Relaxed structures: TiNiSn

The amount of Nb in strained TiNiSn was varied, by putting it in place of one Ti atom in cells of 24 and 12 atoms. In each cell the atoms and the lattice normal to the strained plane relaxed.

Nb substituting for Ti in TiNiSn (I-4m2), under +0.75% of biaxial strain in the (001) plane, 12.5% Nb, relaxed in PBE (Quantum ESPRESSO):
{"group": "I-4m2", "cell": {"a": 8.476, "c": 11.861}, "sites": [["Nb", "2a", 0, 0, 0], ["Ni", "8i", 0, 0.2487, 0.1244], ["Ni", "8i", 0, 0.2505, 0.6252], ["Sn", "2c", 0, 0.5, 0.25], ["Sn", "2d", 0, 0.5, 0.75], ["Sn", "4e", 0, 0, 0.2517], ["Sn", "8g", 0.2485, 0.2485, 0.5], ["Ti", "2b", 0, 0, 0.5], ["Ti", "4f", 0, 0.5, 0.5005], ["Ti", "8h", 0.2494, 0.2506, 0.75]]}

Nb substituting for Ti in TiNiSn (I-4m2), under +0.75% of biaxial strain in the (001) plane, 25% Nb, relaxed in PBE (Quantum ESPRESSO):
{"group": "I-42m", "cell": {"a": 5.993, "c": 11.889}, "sites": [["Nb", "2a", 0, 0, 0], ["Ni", "8i", 0.2482, 0.2482, 0.1246], ["Sn", "4c", 0, 0.5, 0], ["Sn", "4e", 0, 0, 0.2524], ["Ti", "2b", 0, 0, 0.5], ["Ti", "4d", 0, 0.5, 0.25]]}
